Bi3SeS3 (P21/m)

The starting structure is a calculated one from the Alexandria database (agm005902983).

The geometry is from PBEsol (our DFT code, 420 eV cutoff) under symmetry constraints. Single-point runs followed with the hybrid HSE06 (our DFT code). Values from r2SCAN (our DFT code) follow a separate relaxation.

Computing times, on virtual CPUs of a shared Intel Xeon server
Method | k-points | One run
PBEsol (our DFT code) | 3×8×3 | 93 s on 1 CPU
mBEEF (VASP) | 3×8×3 | not given
r2SCAN (our DFT code) | 3×8×3 | 82 s on 1 CPU
HSEsol (our DFT code) | 3×8×3 | 2.4 min on 6 CPUs
HSE06 (our DFT code) | 3×8×3 | 2.2 min on 6 CPUs
One run is the wall time to compute the 14-atom cell from scratch, at fixed geometry with those k-points, plus any analysis of its bands, orbitals and charges, which differs between methods.

The formation energy's elemental references include the S8 molecule. HSE06 tends to make a metal's bands too wide and its moments too large, so a GGA is often nearer to measurement. The density of states is a broadened average over interpolated bands, and can be 20% or more from the value at the Fermi level itself.

The crystal is monoclinic (P21/m). Its primitive cell in extended XYZ format, in Å:
14
Lattice="9.0353 0 -0.0473 0 3.8316 0 -0.1017 0 11.3346" pbc="T T T"
S 1.097 2.874 9.882
S 7.836 0.958 1.405
S 1.185 2.874 4.199
S 7.748 0.958 7.088
S 5.261 2.874 4.218
S 3.672 0.958 7.069
Se 5.58 2.874 9.904
Se 3.353 0.958 1.384
Bi 1.011 2.874 1.534
Bi 7.922 0.958 9.753
Bi 5.752 2.874 1.591
Bi 3.181 0.958 9.696
Bi 5.824 2.874 6.918
Bi 3.11 0.958 4.369

Property | Method and value
Formation energy (eV/atom) | PBEsol gives −0.295, r2SCAN gives −0.306
Volume per atom (Å³) | PBEsol gives 28.03, r2SCAN gives 28.80
Bulk modulus (GPa) | PBEsol gives 41, r2SCAN gives 39
Density of states within 0.4 eV of E_F (states/eV per atom) | PBEsol gives 0.25, HSE06 gives 0.19, r2SCAN gives 0.25

It has no band gap in PBEsol, and the states at the Fermi level are mainly Bi p. It has none in HSEsol or HSE06 either. With 4×10×4 k-points in place of 3×8×3, PBEsol gives a density of states within 0.4 eV of E_F of 0.29 states/eV per atom. The machine-learned potential MACE-MPA-0 has no result, as it relaxes the parent to another structure.

At 0 K, PBEsol finds no imaginary vibration at the zone centre.